Crystal record: PtPN (P213)

PtPN was derived from PtN2 (Pa-3) by replacing 50% of the N by P in an ordered pattern.

How was it computed?
The geometry is from HSE06 (our DFT code, 420 eV cutoff) under symmetry constraints. Single-point runs followed with rSCAN (VASP). Values from r2SCAN (our DFT code) and the machine-learned potential MACE-MPA-0 follow a separate relaxation.

Computing times, on virtual CPUs of a shared AMD EPYC server
Method | k-points | One run
HSE06 (our DFT code) | 7×7×7 | 66 s on 8 CPUs
HSE06 (VASP) | 3×3×3 | not given
r2SCAN (our DFT code) | 7×7×7 | 54 s on 1 CPU
rSCAN (VASP) | 7×7×7 | not given
MS-PBEl (VASP) | 7×7×7 | not given
HISS (our DFT code) | 3×3×3 | 71 s on 1 CPU
MACE-MPA-0 | n/a | under 1 s on 1 CPU
One run is the wall time to compute the 12-atom cell from scratch, at fixed geometry with those k-points, plus any analysis of its bands, orbitals and charges, which differs between methods. Semilocal runs correct the energies, forces and stresses of HSE06 (VASP) and HISS (our DFT code) for a coarse k-mesh, and a single run's time leaves them out.

Spin-orbit coupling is left out of the properties listed below, though the crystal holds Pt. The formation energy's elemental references include orthorhombic P.

What does the calculation predict?
Property | Method and value
Band gap (eV) | HSE06 gives 2.19, r2SCAN gives 1.52, rSCAN gives 1.59
Formation energy (eV/atom) | HSE06 gives −0.333, r2SCAN gives −0.369, MACE-MPA-0 gives −0.085
Volume per atom (Å³) | HSE06 gives 12.05, r2SCAN gives 12.28, MACE-MPA-0 gives 12.84
Bulk modulus (GPa) | MACE-MPA-0 gives 133
Harmonic-mean electron mass (m_e) | r2SCAN gives 0.492, rSCAN gives 0.504
Shear modulus (GPa) | MACE-MPA-0 gives 41

In HSE06 the gap is indirect. PBEsol in our DFT code disagrees on the shear modulus, giving 136 GPa. The hybrid HISS in our DFT code disagrees on the harmonic-mean electron mass, giving 0.641 m_e.

What is known of its stability?
At 0 K, PBEsol in our DFT code finds no imaginary vibration at the zone centre.

Where are the atoms?
{"space_group": "P213 (No. 198)", "abc_angstrom": [5.249, 5.249, 5.249], "angles": [90, 90, 90], "sites": [["P", "4a", 0.4133, 0.4133, 0.4133], ["N", "4a", 0.0965, 0.9035, 0.4035], ["Pt", "4a", 0.0054, 0.0054, 0.0054]]}